Relaxed structures: TiSe2

Biaxial strain was applied to TiSe2 in the (0001) plane. Positive strain is tensile. The atoms and the rest of the lattice relaxed, so that the only stress is the imposed one.

TiSe2 (P-3m1), -1.6% biaxial strain in the (0001) plane, relaxed in rev-vdW-DF2 (VASP):
{"group": "P-3m1", "cell": {"a": 3.464, "c": 6.048}, "sites": [["Se", "2d", "1/3", "2/3", 0.26], ["Ti", "1a", 0, 0, 0]]}

TiSe2 (P-3m1), -1.6% biaxial strain in the (0001) plane, relaxed in LDA (SIESTA):
{"group": "P-3m1", "cell": {"a": 3.422, "c": 5.883}, "sites": [["Se", "2d", "1/3", "2/3", 0.2667], ["Ti", "1a", 0, 0, 0]]}

TiSe2 (P-3m1), -0.8% biaxial strain in the (0001) plane, relaxed in rev-vdW-DF2 (VASP):
{"group": "P-3m1", "cell": {"a": 3.492, "c": 6.011}, "sites": [["Se", "2d", "1/3", "2/3", 0.2595], ["Ti", "1a", 0, 0, 0]]}

TiSe2 (P-3m1), -0.8% biaxial strain in the (0001) plane, relaxed in LDA (SIESTA):
{"group": "P-3m1", "cell": {"a": 3.45, "c": 5.852}, "sites": [["Se", "2d", "1/3", "2/3", 0.266], ["Ti", "1a", 0, 0, 0]]}

TiSe2 (P-3m1), +0.8% biaxial strain in the (0001) plane, relaxed in rev-vdW-DF2 (VASP):
{"group": "P-3m1", "cell": {"a": 3.548, "c": 5.954}, "sites": [["Se", "2d", "1/3", "2/3", 0.2579], ["Ti", "1a", 0, 0, 0]]}

TiSe2 (P-3m1), +0.8% biaxial strain in the (0001) plane, relaxed in LDA (SIESTA):
{"group": "P-3m1", "cell": {"a": 3.506, "c": 5.804}, "sites": [["Se", "2d", "1/3", "2/3", 0.264], ["Ti", "1a", 0, 0, 0]]}

TiSe2 (P-3m1), +1.6% biaxial strain in the (0001) plane, relaxed in rev-vdW-DF2 (VASP):
{"group": "P-3m1", "cell": {"a": 3.577, "c": 5.928}, "sites": [["Se", "2d", "1/3", "2/3", 0.2571], ["Ti", "1a", 0, 0, 0]]}

TiSe2 (P-3m1), +1.6% biaxial strain in the (0001) plane, relaxed in r2SCAN+rVV10 (VASP):
{"group": "P-3m1", "cell": {"a": 3.602, "c": 6.003}, "sites": [["Se", "2d", "1/3", "2/3", 0.2498], ["Ti", "1a", 0, 0, 0]]}

TiSe2 (P-3m1), +1.6% biaxial strain in the (0001) plane, relaxed in LDA (SIESTA):
{"group": "P-3m1", "cell": {"a": 3.534, "c": 5.779}, "sites": [["Se", "2d", "1/3", "2/3", 0.2631], ["Ti", "1a", 0, 0, 0]]}

TiSe2 (P-3m1), +1.6% biaxial strain in the (0001) plane, other dimensions held, relaxed in rev-vdW-DF2 (VASP):
{"group": "P-3m1", "cell": {"a": 3.577, "c": 5.98}, "sites": [["Se", "2d", "1/3", "2/3", 0.2553], ["Ti", "1a", 0, 0, 0]]}

TiSe2 (P-3m1), +1.6% biaxial strain in the (0001) plane, other dimensions held, relaxed in LDA (SIESTA):
{"group": "P-3m1", "cell": {"a": 3.534, "c": 5.828}, "sites": [["Se", "2d", "1/3", "2/3", 0.2614], ["Ti", "1a", 0, 0, 0]]}
